Relaxed structures: CdSe

In CdSe, one Se atom in 12 (site 1 of 2) was replaced by P, S or As. All runs used one cell of 24 atoms, in which the atoms and the lattice relaxed.

CdSe (Pmmn), relaxed in r2SCAN+rVV10:
{"group": "Pmmn", "origin": 2, "cell": {"a": 4.317, "b": 13.45, "c": 6.328}, "sites": [["Cd", "2a", 0.25, 0.25, 0.0792], ["Cd", "4e", 0.25, 0.6062, 0.4347], ["Se", "2b", 0.25, 0.75, 0.1578], ["Se", "4e", 0.25, 0.0914, 0.3249]]}

P substituting for Se (site 1 of 2) in CdSe (Pmmn), 1 in 12, spin-polarized, relaxed in r2SCAN:
{"group": "Amm2", "cell": {"a": 13.459, "b": 8.686, "c": 12.701}, "sites": [["Cd", "2b", 0.5, 0, 0.2058], ["Cd", "2b", 0.5, 0, 0.7058], ["Cd", "4c", 0.1422, 0, 0.0507], ["Cd", "4c", 0.1422, 0, 0.5359], ["Cd", "4d", 0, 0.2393, 0.2867], ["Cd", "8f", 0.3527, 0.2487, 0.4599], ["P", "2a", 0, 0, 0.1756], ["Se", "2a", 0, 0, 0.6772], ["Se", "4c", 0.3424, 0, 0.5814], ["Se", "4c", 0.3435, 0, 0.0794], ["Se", "4e", 0.5, 0.2497, 0.3243], ["Se", "8f", 0.1537, 0.2461, 0.9199]]}

P substituting for Se (site 1 of 2) in CdSe (Pmmn), 1 in 12, spin-polarized, relaxed in PBEsol:
{"group": "Amm2", "cell": {"a": 13.277, "b": 8.605, "c": 12.732}, "sites": [["Cd", "2b", 0.5, 0, 0.2025], ["Cd", "2b", 0.5, 0, 0.7028], ["Cd", "4c", 0.1412, 0, 0.5393], ["Cd", "4c", 0.1416, 0, 0.0542], ["Cd", "4d", 0, 0.2388, 0.2898], ["Cd", "8f", 0.3532, 0.2486, 0.4562], ["P", "2a", 0, 0, 0.1795], ["Se", "2a", 0, 0, 0.6814], ["Se", "4c", 0.3436, 0, 0.577], ["Se", "4c", 0.3445, 0, 0.0749], ["Se", "4e", 0.5, 0.2496, 0.3205], ["Se", "8f", 0.1523, 0.2457, 0.9243]]}

P substituting for Se (site 1 of 2) in CdSe (Pmmn), 1 in 12, spin-polarized, relaxed in r2SCAN+rVV10:
{"group": "Amm2", "cell": {"a": 13.503, "b": 8.631, "c": 12.406}, "sites": [["Cd", "2b", 0.5, 0, 0.2093], ["Cd", "2b", 0.5, 0, 0.709], ["Cd", "4c", 0.1414, 0, 0.0446], ["Cd", "4c", 0.1419, 0, 0.529], ["Cd", "4d", 0, 0.2398, 0.2829], ["Cd", "8f", 0.3529, 0.2485, 0.466], ["P", "2a", 0, 0, 0.1709], ["Se", "2a", 0, 0, 0.6717], ["Se", "4c", 0.3386, 0, 0.5901], ["Se", "4c", 0.34, 0, 0.0879], ["Se", "4e", 0.5, 0.2498, 0.3297], ["Se", "8f", 0.1573, 0.2455, 0.9116]]}

S substituting for Se (site 1 of 2) in CdSe (Pmmn), 1 in 12, relaxed in r2SCAN:
{"group": "Amm2", "cell": {"a": 13.416, "b": 8.663, "c": 12.768}, "sites": [["Cd", "2b", 0.5, 0, 0.2075], ["Cd", "2b", 0.5, 0, 0.7083], ["Cd", "4c", 0.1396, 0, 0.0384], ["Cd", "4c", 0.1434, 0, 0.537], ["Cd", "4d", 0, 0.2414, 0.2874], ["Cd", "8f", 0.3543, 0.2493, 0.9634], ["S", "2a", 0, 0, 0.1726], ["Se", "2a", 0, 0, 0.6761], ["Se", "4c", 0.3409, 0, 0.0839], ["Se", "4c", 0.343, 0, 0.5826], ["Se", "4e", 0.5, 0.25, 0.3264], ["Se", "8f", 0.1543, 0.2493, 0.9177]]}

S substituting for Se (site 1 of 2) in CdSe (Pmmn), 1 in 12, relaxed in PBEsol:
{"group": "Amm2", "cell": {"a": 13.244, "b": 8.596, "c": 12.792}, "sites": [["Cd", "2b", 0.5, 0, 0.2041], ["Cd", "2b", 0.5, 0, 0.7048], ["Cd", "4c", 0.1389, 0, 0.0428], ["Cd", "4c", 0.1426, 0, 0.5412], ["Cd", "4d", 0, 0.241, 0.2909], ["Cd", "8f", 0.3549, 0.2493, 0.9591], ["S", "2a", 0, 0, 0.1771], ["Se", "2a", 0, 0, 0.6807], ["Se", "4c", 0.3423, 0, 0.0785], ["Se", "4c", 0.3445, 0, 0.5773], ["Se", "4e", 0.5, 0.25, 0.3219], ["Se", "8f", 0.1528, 0.2493, 0.923]]}

S substituting for Se (site 1 of 2) in CdSe (Pmmn), 1 in 12, relaxed in r2SCAN+rVV10:
{"group": "Amm2", "cell": {"a": 13.432, "b": 8.604, "c": 12.497}, "sites": [["Cd", "2b", 0.5, 0, 0.2111], ["Cd", "2b", 0.5, 0, 0.7123], ["Cd", "4c", 0.1392, 0, 0.0318], ["Cd", "4c", 0.1429, 0, 0.5303], ["Cd", "4d", 0, 0.2411, 0.2832], ["Cd", "8f", 0.3546, 0.2495, 0.97], ["S", "2a", 0, 0, 0.1669], ["Se", "2a", 0, 0, 0.6707], ["Se", "4c", 0.3372, 0, 0.0923], ["Se", "4c", 0.3391, 0, 0.5916], ["Se", "4e", 0.5, 0.2497, 0.332], ["Se", "8f", 0.1579, 0.2492, 0.9092]]}

As substituting for Se (site 1 of 2) in CdSe (Pmmn), 1 in 12, relaxed in r2SCAN:
{"group": "Amm2", "cell": {"a": 13.482, "b": 8.722, "c": 12.79}, "sites": [["As", "2a", 0, 0, 0.1779], ["Cd", "2b", 0.5, 0, 0.2051], ["Cd", "2b", 0.5, 0, 0.7049], ["Cd", "4c", 0.1432, 0, 0.5375], ["Cd", "4c", 0.1471, 0, 0.0509], ["Cd", "4d", 0, 0.2468, 0.292], ["Cd", "8f", 0.354, 0.2475, 0.4583], ["Se", "2a", 0, 0, 0.6771], ["Se", "4c", 0.3438, 0, 0.5792], ["Se", "4c", 0.347, 0, 0.0751], ["Se", "4e", 0.5, 0.2495, 0.322], ["Se", "8f", 0.1543, 0.2469, 0.9222]]}

As substituting for Se (site 1 of 2) in CdSe (Pmmn), 1 in 12, relaxed in PBEsol:
{"group": "Amm2", "cell": {"a": 13.307, "b": 8.657, "c": 12.792}, "sites": [["As", "2a", 0, 0, 0.1817], ["Cd", "2b", 0.5, 0, 0.202], ["Cd", "2b", 0.5, 0, 0.7021], ["Cd", "4c", 0.1424, 0, 0.5409], ["Cd", "4c", 0.1471, 0, 0.0543], ["Cd", "4d", 0, 0.2467, 0.295], ["Cd", "8f", 0.3546, 0.2471, 0.4548], ["Se", "2a", 0, 0, 0.6812], ["Se", "4c", 0.3448, 0, 0.575], ["Se", "4c", 0.3483, 0, 0.0703], ["Se", "4e", 0.5, 0.2493, 0.3181], ["Se", "8f", 0.1531, 0.2467, 0.9267]]}

As substituting for Se (site 1 of 2) in CdSe (Pmmn), 1 in 12, relaxed in r2SCAN+rVV10:
{"group": "Amm2", "cell": {"a": 13.503, "b": 8.661, "c": 12.575}, "sites": [["As", "2a", 0, 0, 0.175], ["Cd", "2b", 0.5, 0, 0.2077], ["Cd", "2b", 0.5, 0, 0.7068], ["Cd", "4c", 0.1428, 0, 0.5329], ["Cd", "4c", 0.1465, 0, 0.0473], ["Cd", "4d", 0, 0.2472, 0.2895], ["Cd", "8f", 0.3541, 0.2474, 0.4621], ["Se", "2a", 0, 0, 0.6732], ["Se", "4c", 0.341, 0, 0.5852], ["Se", "4c", 0.3446, 0, 0.0811], ["Se", "4e", 0.5, 0.2497, 0.3257], ["Se", "8f", 0.1567, 0.2463, 0.9164]]}
